Orthorhombic Sc9NiPd2 from first principles

This crystal was built from Sc3Ni (Immm) by replacing 66.7% of the Ni by Pd in an ordered pattern.

Method
r2SCAN: meta-GGA DFT (our DFT code), gave the structure
HSE12s: hybrid DFT (our DFT code), relaxed for itself
PBEsol: plane-wave DFT (our DFT code), relaxed for itself
PET-OMat-S: machine-learned potential, relaxed for itself

Computing times, on virtual CPUs of a shared AMD EPYC server
Method | k-points | One run
r2SCAN (our DFT code) | 7×7×7 | 2.8 min on 1 CPU
PBEsol (our DFT code) | 7×7×7 | 1.9 min on 1 CPU
r2SCAN+rVV10 (our DFT code) | 7×7×7 | 2.2 min on 1 CPU
HSE12s (our DFT code) | 7×7×7 | 4.2 min on 16 CPUs
PET-OMat-S | n/a | under 1 s on 1 CPU
One run is the wall time to compute the 12-atom cell from scratch, at fixed geometry with those k-points, plus any analysis of its bands, orbitals and charges, which differs between methods.

The properties listed below are for a state with no moment on Ni. HSE12s tends to make a metal's bands too wide and its moments too large, so a GGA is often nearer to measurement. HSE12s is a refit of the screened hybrid HSE06, with more exact exchange of half the range. The density of states is a broadened average over interpolated bands, and can be 20% or more from the value at the Fermi level itself.

Properties
Property | r2SCAN | HSE12s | PBEsol | PET-OMat-S
Formation energy (eV/atom) | −0.385 | n/a | −0.368 | −0.367
Volume per atom (Å³) | 20.76 | 21.24 | 19.96 | 20.85
Bulk modulus (GPa) | n/a | n/a | 73 | 62
Density of states within 0.4 eV of E_F (states/eV per atom) | 0.97 | 0.80 | 1.06 | n/a
Shear modulus (GPa) | n/a | n/a | 42 | 33
Debye temperature from elasticity (K) | n/a | n/a | 365 | 325

It has no band gap in r2SCAN, and the states at the Fermi level are mainly Sc d. It has none in HSE12s either. PBEsol in the program GPAW has no result, as it didn't converge within the allowed steps.

Stability
At 0 K, r2SCAN finds no imaginary vibration at the zone centre. Its r2SCAN energy of mixing from Sc3Ni and Sc3Pd in the Immm structure is +4 meV/atom.

Structure
The crystal is orthorhombic, Immm (No. 71), with a = 4.869 Å, b = 10.008 Å, c = 10.226 Å. Its sites are Sc 2a (0, 0, 0), 4i (0, 0, 0.3391), 4h (1/2, 0.2092, 0), 8l (0, 0.2942, 0.1637); Pd 4j (1/2, 0, 0.1667); Ni 2d (0, 1/2, 0).